Relaxed structures: Y3Zn2Ga

Biaxial strain was applied to Y3Zn2Ga in the (0001) plane. Positive strain is tensile. Indices refer to the conventional cell of the ordered crystal (P-3m1). On the cubic axes of the simpler crystal in which Zn and Ga aren't told apart, (0001) is of the type {111}. The atoms and the rest of the lattice relaxed, so that the only stress is the imposed one.

Y3Zn2Ga (P-3m1), relaxed in r2SCAN+SOC:
{"group": "P-3m1", "cell": {"a": 5.041, "c": 6.188}, "sites": [["Ga", "1b", 0, 0, 0.5], ["Y", "1a", 0, 0, 0], ["Y", "2d", "1/3", "2/3", 0.335], ["Zn", "2d", "1/3", "2/3", 0.8488]]}

Y3Zn2Ga (P-3m1), relaxed in HSE06:
{"group": "P-3m1", "cell": {"a": 5.058, "c": 6.221}, "sites": [["Ga", "1b", 0, 0, 0.5], ["Y", "1a", 0, 0, 0], ["Y", "2d", "1/3", "2/3", 0.3353], ["Zn", "2d", "1/3", "2/3", 0.8493]]}

Y3Zn2Ga (P-3m1), relaxed in HSEsol:
{"group": "P-3m1", "cell": {"a": 5.002, "c": 6.151}, "sites": [["Ga", "1b", 0, 0, 0.5], ["Y", "1a", 0, 0, 0], ["Y", "2d", "1/3", "2/3", 0.335], ["Zn", "2d", "1/3", "2/3", 0.8485]]}

Y3Zn2Ga (P-3m1), +0.8% biaxial strain in the (0001) plane, relaxed in r2SCAN:
{"group": "P-3m1", "cell": {"a": 5.082, "c": 6.164}, "sites": [["Ga", "1b", 0, 0, 0.5], ["Y", "1a", 0, 0, 0], ["Y", "2d", "1/3", "2/3", 0.335], ["Zn", "2d", "1/3", "2/3", 0.848]]}

Y3Zn2Ga (P-3m1), +0.8% biaxial strain in the (0001) plane, relaxed in PBEsol:
{"group": "P-3m1", "cell": {"a": 5.023, "c": 6.088}, "sites": [["Ga", "1b", 0, 0, 0.5], ["Y", "1a", 0, 0, 0], ["Y", "2d", "1/3", "2/3", 0.3342], ["Zn", "2d", "1/3", "2/3", 0.8446]]}

Y3Zn2Ga (P-3m1), +0.8% biaxial strain in the (0001) plane, relaxed in r2SCAN+SOC:
{"group": "P-3m1", "cell": {"a": 5.082, "c": 6.167}, "sites": [["Ga", "1b", 0, 0, 0.5], ["Y", "1a", 0, 0, 0], ["Y", "2d", "1/3", "2/3", 0.3351], ["Zn", "2d", "1/3", "2/3", 0.8482]]}

Y3Zn2Ga (P-3m1), +0.8% biaxial strain in the (0001) plane, relaxed in HSE06:
{"group": "P-3m1", "cell": {"a": 5.099, "c": 6.202}, "sites": [["Ga", "1b", 0, 0, 0.5], ["Y", "1a", 0, 0, 0], ["Y", "2d", "1/3", "2/3", 0.3354], ["Zn", "2d", "1/3", "2/3", 0.8488]]}

Y3Zn2Ga (P-3m1), +0.8% biaxial strain in the (0001) plane, relaxed in HSEsol:
{"group": "P-3m1", "cell": {"a": 5.042, "c": 6.131}, "sites": [["Ga", "1b", 0, 0, 0.5], ["Y", "1a", 0, 0, 0], ["Y", "2d", "1/3", "2/3", 0.3352], ["Zn", "2d", "1/3", "2/3", 0.8483]]}

Y3Zn2Ga (P-3m1), +1.6% biaxial strain in the (0001) plane, relaxed in r2SCAN:
{"group": "P-3m1", "cell": {"a": 5.123, "c": 6.146}, "sites": [["Ga", "1b", 0, 0, 0.5], ["Y", "1a", 0, 0, 0], ["Y", "2d", "1/3", "2/3", 0.3351], ["Zn", "2d", "1/3", "2/3", 0.8474]]}

Y3Zn2Ga (P-3m1), +1.6% biaxial strain in the (0001) plane, relaxed in PBEsol:
{"group": "P-3m1", "cell": {"a": 5.063, "c": 6.068}, "sites": [["Ga", "1b", 0, 0, 0.5], ["Y", "1a", 0, 0, 0], ["Y", "2d", "1/3", "2/3", 0.3344], ["Zn", "2d", "1/3", "2/3", 0.8443]]}

Y3Zn2Ga (P-3m1), +1.6% biaxial strain in the (0001) plane, relaxed in r2SCAN+SOC:
{"group": "P-3m1", "cell": {"a": 5.122, "c": 6.147}, "sites": [["Ga", "1b", 0, 0, 0.5], ["Y", "1a", 0, 0, 0], ["Y", "2d", "1/3", "2/3", 0.3352], ["Zn", "2d", "1/3", "2/3", 0.8477]]}

Y3Zn2Ga (P-3m1), +1.6% biaxial strain in the (0001) plane, relaxed in HSE06:
{"group": "P-3m1", "cell": {"a": 5.139, "c": 6.184}, "sites": [["Ga", "1b", 0, 0, 0.5], ["Y", "1a", 0, 0, 0], ["Y", "2d", "1/3", "2/3", 0.3355], ["Zn", "2d", "1/3", "2/3", 0.8484]]}

Y3Zn2Ga (P-3m1), +1.6% biaxial strain in the (0001) plane, relaxed in HSEsol:
{"group": "P-3m1", "cell": {"a": 5.082, "c": 6.114}, "sites": [["Ga", "1b", 0, 0, 0.5], ["Y", "1a", 0, 0, 0], ["Y", "2d", "1/3", "2/3", 0.3353], ["Zn", "2d", "1/3", "2/3", 0.848]]}

Y3Zn2Ga (P-3m1), +2.4% biaxial strain in the (0001) plane, relaxed in r2SCAN:
{"group": "P-3m1", "cell": {"a": 5.163, "c": 6.128}, "sites": [["Ga", "1b", 0, 0, 0.5], ["Y", "1a", 0, 0, 0], ["Y", "2d", "1/3", "2/3", 0.3352], ["Zn", "2d", "1/3", "2/3", 0.8469]]}

Y3Zn2Ga (P-3m1), +2.4% biaxial strain in the (0001) plane, relaxed in PBEsol:
{"group": "P-3m1", "cell": {"a": 5.103, "c": 6.049}, "sites": [["Ga", "1b", 0, 0, 0.5], ["Y", "1a", 0, 0, 0], ["Y", "2d", "1/3", "2/3", 0.3346], ["Zn", "2d", "1/3", "2/3", 0.8439]]}

Y3Zn2Ga (P-3m1), +2.4% biaxial strain in the (0001) plane, relaxed in r2SCAN+SOC:
{"group": "P-3m1", "cell": {"a": 5.162, "c": 6.129}, "sites": [["Ga", "1b", 0, 0, 0.5], ["Y", "1a", 0, 0, 0], ["Y", "2d", "1/3", "2/3", 0.3352], ["Zn", "2d", "1/3", "2/3", 0.8471]]}

Y3Zn2Ga (P-3m1), +2.4% biaxial strain in the (0001) plane, relaxed in HSE06:
{"group": "P-3m1", "cell": {"a": 5.18, "c": 6.169}, "sites": [["Ga", "1b", 0, 0, 0.5], ["Y", "1a", 0, 0, 0], ["Y", "2d", "1/3", "2/3", 0.3355], ["Zn", "2d", "1/3", "2/3", 0.8478]]}

Y3Zn2Ga (P-3m1), +2.4% biaxial strain in the (0001) plane, relaxed in HSEsol:
{"group": "P-3m1", "cell": {"a": 5.122, "c": 6.097}, "sites": [["Ga", "1b", 0, 0, 0.5], ["Y", "1a", 0, 0, 0], ["Y", "2d", "1/3", "2/3", 0.3354], ["Zn", "2d", "1/3", "2/3", 0.8476]]}

Y3Zn2Ga (P-3m1), +2.4% biaxial strain in the (0001) plane, other dimensions held, relaxed in r2SCAN:
{"group": "P-3m1", "cell": {"a": 5.163, "c": 6.185}, "sites": [["Ga", "1b", 0, 0, 0.5], ["Y", "1a", 0, 0, 0], ["Y", "2d", "1/3", "2/3", 0.3351], ["Zn", "2d", "1/3", "2/3", 0.8478]]}

Y3Zn2Ga (P-3m1), +2.4% biaxial strain in the (0001) plane, other dimensions held, relaxed in PBEsol:
{"group": "P-3m1", "cell": {"a": 5.103, "c": 6.11}, "sites": [["Ga", "1b", 0, 0, 0.5], ["Y", "1a", 0, 0, 0], ["Y", "2d", "1/3", "2/3", 0.3344], ["Zn", "2d", "1/3", "2/3", 0.8448]]}

Y3Zn2Ga (P-3m1), +2.4% biaxial strain in the (0001) plane, other dimensions held, relaxed in r2SCAN+SOC:
{"group": "P-3m1", "cell": {"a": 5.162, "c": 6.188}, "sites": [["Ga", "1b", 0, 0, 0.5], ["Y", "1a", 0, 0, 0], ["Y", "2d", "1/3", "2/3", 0.3351], ["Zn", "2d", "1/3", "2/3", 0.8481]]}

Y3Zn2Ga (P-3m1), +2.4% biaxial strain in the (0001) plane, other dimensions held, relaxed in HSE06:
{"group": "P-3m1", "cell": {"a": 5.18, "c": 6.221}, "sites": [["Ga", "1b", 0, 0, 0.5], ["Y", "1a", 0, 0, 0], ["Y", "2d", "1/3", "2/3", 0.3355], ["Zn", "2d", "1/3", "2/3", 0.8486]]}

Y3Zn2Ga (P-3m1), +2.4% biaxial strain in the (0001) plane, other dimensions held, relaxed in HSEsol:
{"group": "P-3m1", "cell": {"a": 5.122, "c": 6.15}, "sites": [["Ga", "1b", 0, 0, 0.5], ["Y", "1a", 0, 0, 0], ["Y", "2d", "1/3", "2/3", 0.3353], ["Zn", "2d", "1/3", "2/3", 0.8484]]}
